Relaxed structures: K2OsBr6

A uniaxial stress strained K2OsBr6 along [111]. Positive strain is tensile. The atoms and the rest of the lattice relaxed, so that the only stress is the imposed one.

K2OsBr6 (Fm-3m), -2% uniaxial strain along [111], spin-polarized, relaxed in r2SCAN (VASP):
{"group": "R-3m", "cell": {"a": 7.356, "c": 17.56}, "sites": [["Br", "18h", 0.0134, 0.5067, 0.748], ["K", "6c", 0, 0, 0.2508], ["Os", "3a", 0, 0, 0]]}

K2OsBr6 (Fm-3m), -2% uniaxial strain along [111], spin-polarized, relaxed in PBEsol (GPAW):
{"group": "R-3m", "cell": {"a": 7.251, "c": 17.301}, "sites": [["Br", "18h", 0.0109, 0.5055, 0.7487], ["K", "6c", 0, 0, 0.2508], ["Os", "3a", 0, 0, 0]]}

K2OsBr6 (Fm-3m), -1% uniaxial strain along [111], spin-polarized, relaxed in r2SCAN (VASP):
{"group": "R-3m", "cell": {"a": 7.334, "c": 17.739}, "sites": [["Br", "18h", 0.0128, 0.5064, 0.7475], ["K", "6c", 0, 0, 0.2503], ["Os", "3a", 0, 0, 0]]}

K2OsBr6 (Fm-3m), -1% uniaxial strain along [111], spin-polarized, relaxed in PBEsol (GPAW):
{"group": "R-3m", "cell": {"a": 7.226, "c": 17.477}, "sites": [["Br", "18h", 0.0102, 0.5051, 0.7482], ["K", "6c", 0, 0, 0.2504], ["Os", "3a", 0, 0, 0]]}

K2OsBr6 (Fm-3m), +1% uniaxial strain along [111], spin-polarized, relaxed in r2SCAN (VASP):
{"group": "R-3m", "cell": {"a": 7.299, "c": 18.098}, "sites": [["Br", "18h", 0.0119, 0.506, 0.7464], ["K", "6c", 0, 0, 0.2498], ["Os", "3a", 0, 0, 0]]}

K2OsBr6 (Fm-3m), +1% uniaxial strain along [111], spin-polarized, relaxed in PBEsol (GPAW):
{"group": "R-3m", "cell": {"a": 7.19, "c": 17.83}, "sites": [["Br", "18h", 0.0093, 0.5046, 0.747], ["K", "6c", 0, 0, 0.2497], ["Os", "3a", 0, 0, 0]]}

K2OsBr6 (Fm-3m), +2% uniaxial strain along [111], spin-polarized, relaxed in r2SCAN (VASP):
{"group": "R-3m", "cell": {"a": 7.284, "c": 18.277}, "sites": [["Br", "18h", 0.0116, 0.5058, 0.7458], ["K", "6c", 0, 0, 0.2498], ["Os", "3a", 0, 0, 0]]}

K2OsBr6 (Fm-3m), +2% uniaxial strain along [111], spin-polarized, relaxed in PBEsol (GPAW):
{"group": "R-3m", "cell": {"a": 7.174, "c": 18.007}, "sites": [["Br", "18h", 0.0089, 0.5044, 0.7464], ["K", "6c", 0, 0, 0.2496], ["Os", "3a", 0, 0, 0]]}

K2OsBr6 (Fm-3m), +2% uniaxial strain along [111], other dimensions held, spin-polarized, relaxed in r2SCAN (VASP):
{"group": "R-3m", "cell": {"a": 7.315, "c": 18.277}, "sites": [["Br", "18h", 0.0126, 0.5063, 0.7457], ["K", "6c", 0, 0, 0.25], ["Os", "3a", 0, 0, 0]]}

K2OsBr6 (Fm-3m), +2% uniaxial strain along [111], other dimensions held, spin-polarized, relaxed in PBEsol (GPAW):
{"group": "R-3m", "cell": {"a": 7.207, "c": 18.007}, "sites": [["Br", "18h", 0.01, 0.505, 0.7464], ["K", "6c", 0, 0, 0.2498], ["Os", "3a", 0, 0, 0]]}
